Computed properties of IrNi5Zn6 (Cmmm)

The starting structure is a calculated one from the Alexandria database (agm006099140).

The geometry is from r2SCAN (our DFT code, 500 eV cutoff) under symmetry constraints. Single-point runs followed with the hybrid HSE06 (our DFT code). Values from PBEsol (our DFT code) and the machine-learned potential PET-OMat-S follow a separate relaxation.

Computing times, on virtual CPUs of a shared AMD EPYC server
Method | k-points | One run
r2SCAN (our DFT code) | 8×8×6 | 1.9 min on 1 CPU
r2SCAN (VASP) | 8×8×6 | not given
PBEsol (our DFT code) | 8×8×6 | 79 s on 1 CPU
r2SCAN (our DFT code, second run) | 8×8×6 | 76 s on 1 CPU
HSE06 (our DFT code) | 8×8×6 | 61 s on 12 CPUs
HSE12s (our DFT code) | 8×8×6 | 80 s on 12 CPUs
PET-OMat-S | n/a | under 1 s on 1 CPU
One run is the wall time to compute the 12-atom cell from scratch, at fixed geometry with those k-points, plus any analysis of its bands, orbitals and charges, which differs between methods.

The properties listed below are for a state with no moment on Ni. HSE06 tends to make a metal's bands too wide and its moments too large, so a GGA is often nearer to measurement. The density of states is a broadened average over interpolated bands, and can be 20% or more from the value at the Fermi level itself.

Property | Method and value
Formation energy (eV/atom) | r2SCAN gives −0.247, PBEsol gives −0.247, PET-OMat-S gives −0.242
Volume per atom (Å³) | r2SCAN gives 11.94, PBEsol gives 11.84, PET-OMat-S gives 12.39
Bulk modulus (GPa) | PBEsol gives 182, PET-OMat-S gives 159
Density of states within 0.4 eV of E_F (states/eV per atom) | r2SCAN gives 0.37, HSE06 gives 0.26, PBEsol gives 0.40
Shear modulus (GPa) | PBEsol gives 48, PET-OMat-S gives 48
Debye temperature from elasticity (K) | PBEsol gives 319, PET-OMat-S gives 321
Highest phonon at Γ (cm⁻¹) | PBEsol gives 277, PET-OMat-S gives 262

It has no band gap in r2SCAN. It has none in HSE06 or HSE12s either.

At 0 K, PBEsol finds no imaginary vibration at the zone centre.

Orthorhombic, Cmmm (No. 65), with a = 4.073 Å, b = 12.213 Å, c = 5.760 Å
Ni 2a (0, 0, 0), 4i (0, 0.3320, 0), 4j (0, 0.3346, 1/2)
Zn 4l (0, 1/2, 0.238), 8n (0, 0.1703, 0.246)
Ir 2d (0, 0, 1/2)